Relaxed structures: ScSb3Se4Te2

Sheets with different numbers of (001) layers were taken from layered ScSb3Se4Te2, stacked as in the bulk. Indices refer to the conventional cell of the ordered crystal (P1). Each sheet stands free in vacuum, and its atoms and in-plane lattice relaxed.

ScSb3Se4Te2 (Pm), relaxed in rVV10 (our DFT code):
{"group": "Pm", "cell": {"a": 7.229, "b": 4.133, "c": 10.091, "beta": 104.08}, "sites": [["Sb", "1a", 0.1006, 0, 0.814], ["Sb", "1a", 0.894, 0, 0.1958], ["Sb", "1b", 0.4045, 0.5, 0.2108], ["Sc", "1b", 0.6165, 0.5, 0.8324], ["Se", "1a", 0.5151, 0, 0.9942], ["Se", "1a", 0.7156, 0, 0.6819], ["Se", "1b", 0.2406, 0.5, 0.6736], ["Se", "1b", 0.9827, 0.5, 0.0004], ["Te", "1a", 0.2929, 0, 0.3864], ["Te", "1b", 0.7956, 0.5, 0.385]]}

A sheet of ScSb3Se4Te2 (Pm), 1 layer, relaxed in HSE06+D3 (VASP):
10
Lattice="4.0278 0 0 0 7.0861 0 0 0 19.9838" pbc="T T F"
Se 2.014 1.196 6.63
Se 0 4.635 6.559
Sb 2.014 5.931 7.854
Sc 0 2.299 8.095
Se 2.014 3.404 9.7
Se 0 0.13 9.754
Sb 2.014 1.243 11.474
Sb 0 4.732 11.791
Te 0 2.367 13.371
Te 2.014 5.959 13.432

A sheet of ScSb3Se4Te2 (Pm), 1 layer, relaxed in rVV10 (our DFT code):
10
Lattice="4.1127 0 0 0 7.2057 0 0 0 19.9838" pbc="T T F"
Se 0 4.672 6.486
Se 2.056 1.273 6.596
Sb 2.056 6.021 7.804
Sc 0 2.346 8.056
Se 0 0.127 9.745
Se 2.056 3.483 9.689
Sb 2.056 1.243 11.56
Sb 0 4.805 11.772
Te 0 2.413 13.465
Te 2.056 6.049 13.486

A sheet of ScSb3Se4Te2 (Pm), 1 layer, relaxed in r2SCAN+D3(BJ) (our DFT code):
10
Lattice="4.0413 0 0 0 7.1036 0 0 0 19.9838" pbc="T T F"
Se 2.021 1.211 6.634
Se 0 4.64 6.555
Sb 2.021 5.946 7.856
Sc 0 2.311 8.083
Se 0 0.131 9.748
Se 2.021 3.415 9.696
Sb 2.021 1.236 11.494
Sb 0 4.74 11.772
Te 0 2.376 13.387
Te 2.021 5.969 13.434

A sheet of ScSb3Se4Te2 (Pm), 2 layers, relaxed in HSE06+D3 (VASP):
20
Lattice="4.0302 0 0 0 7.0869 0 0 0 29.7702" pbc="T T F"
Se 0 4.642 6.445
Se 2.015 1.203 6.513
Sb 2.015 5.94 7.74
Sc 0 2.306 7.977
Se 0 0.137 9.632
Se 2.015 3.412 9.585
Sb 2.015 1.255 11.35
Sb 0 4.74 11.676
Te 0 2.371 13.243
Te 2.015 5.971 13.315
Se 2.015 3.597 16.539
Se 0 7.033 16.47
Sb 2.015 1.246 17.77
Sc 0 4.699 18
Se 2.015 5.805 19.603
Se 0 2.528 19.657
Sb 2.015 3.642 21.379
Sb 0 0.044 21.687
Te 2.015 1.27 23.33
Te 0 4.767 23.272

A sheet of ScSb3Se4Te2 (Pm), 2 layers, relaxed in rVV10 (our DFT code):
20
Lattice="4.1224 -0.0001 0 -0.0001 7.2169 0 0 0 29.7702" pbc="T T F"
Se 4.121 4.686 6.438
Se 2.06 1.28 6.539
Sb 2.06 6.04 7.75
Sc 4.121 2.352 7.995
Se 2.06 3.492 9.63
Se 4.121 0.134 9.678
Sb 2.06 1.257 11.491
Sb 4.121 4.816 11.718
Te 4.121 2.419 13.394
Te 2.06 6.067 13.43
Se 0.001 7.124 16.333
Se 2.062 3.722 16.44
Sb 2.062 1.26 17.669
Sc 0.001 4.794 17.907
Se 2.062 5.933 19.53
Se 0.001 2.572 19.588
Sb 2.062 3.693 21.406
Sb 0.001 0.043 21.616
Te 2.062 1.285 23.326
Te 0.001 4.862 23.305

A sheet of ScSb3Se4Te2 (Pm), 2 layers, relaxed in r2SCAN+D3(BJ) (our DFT code):
20
Lattice="4.0448 -0.0001 0 -0.0002 7.1044 0 0 0 29.7702" pbc="T T F"
Se 4.043 4.641 6.491
Se 2.02 1.212 6.567
Sb 2.02 5.949 7.79
Sc 4.043 2.311 8.013
Se 2.02 3.416 9.629
Se 4.043 0.131 9.674
Sb 2.02 1.24 11.418
Sb 4.043 4.739 11.707
Te 4.043 2.372 13.309
Te 2.021 5.973 13.366
Se 0.001 7.05 16.418
Se 2.024 3.626 16.493
Sb 2.024 1.257 17.726
Sc 0.002 4.724 17.939
Se 2.024 5.83 19.549
Se 0.002 2.541 19.601
Sb 2.024 3.649 21.35
Sb 0.002 0.048 21.621
Te 0.002 4.787 23.238
Te 2.025 1.275 23.284
